Computed properties of AgSnTlS3 (Cmcm)

AgSnTlS3 was derived from AgSnInS3 (Cmcm) by replacing In by Tl.

Method
r2SCAN: meta-GGA DFT (VASP), gave the structure
HSE06: hybrid DFT (VASP), at the r2SCAN geometry
PBEsol: plane-wave DFT (GPAW), relaxed for itself

Computing times, on virtual CPUs of a shared Intel Xeon server
Method | k-points | One run
r2SCAN (VASP) | 7×7×3 | not given
r2SCAN (GPAW) | 7×7×3 | 8.4 min on 8 CPUs
PBEsol (GPAW) | 7×7×3 | 3.2 min on 4 CPUs
r2SCAN+rVV10 (VASP) | 7×7×3 | not given
HLE17 (VASP) | 7×7×3 | not given
r2SCAN0 (VASP) | 4×4×1 | not given
HSE06 (VASP) | 4×4×1 | not given
One run is the wall time to compute the 12-atom cell from scratch, at fixed geometry with those k-points, plus any analysis of its bands, orbitals and charges, which differs between methods.

A machine-learned potential finds that this structure, once disturbed, distorts and gains at least 8 meV per atom. Spin-orbit coupling is left out of the properties listed below, though the crystal holds Tl. The formation energy's elemental references include the S8 molecule.

Structure
data_AgSnTlS3
_symmetry_space_group_name_H-M 'Cmcm'
_symmetry_Int_Tables_number 63
_cell_length_a 3.861
_cell_length_b 14.183
_cell_length_c 10.554
_cell_angle_alpha 90
_cell_angle_beta 90
_cell_angle_gamma 90
loop_
_atom_site_label
_atom_site_fract_x
_atom_site_fract_y
_atom_site_fract_z
S1 0 0.0542 0.75
S2 0 0.6299 0.0237
Ag1 0 0.6575 0.25
Tl1 0 0 0
Sn1 0 0.3222 0.25

Properties
Method | Band gap (eV) | Formation energy (eV/atom) | Volume per atom (Å³) | Harmonic-mean electron mass (m_e)
r2SCAN | 0.59 | −0.233 | 24.08 | 0.313
HSE06 | 1.01 | n/a | n/a | n/a
PBEsol | 0.10 | −0.198 | 22.77 | n/a

In r2SCAN the gap is indirect; the valence edge is mainly S p and Ag d; the conduction edge is mainly S p and Tl s. r2SCAN0 typically makes a semiconductor's gap 0.7 eV too wide. The hybrid r2SCAN0 in the program VASP disagrees on the band gap, giving 1.68 eV. HLE17 in the program VASP disagrees on the harmonic-mean electron mass, giving 0.459 m_e.

Stability
At 0 K, the machine-learned potential MACE-MPA-0 finds it unstable, with imaginary vibration at the zone centre (down to 51i cm⁻¹).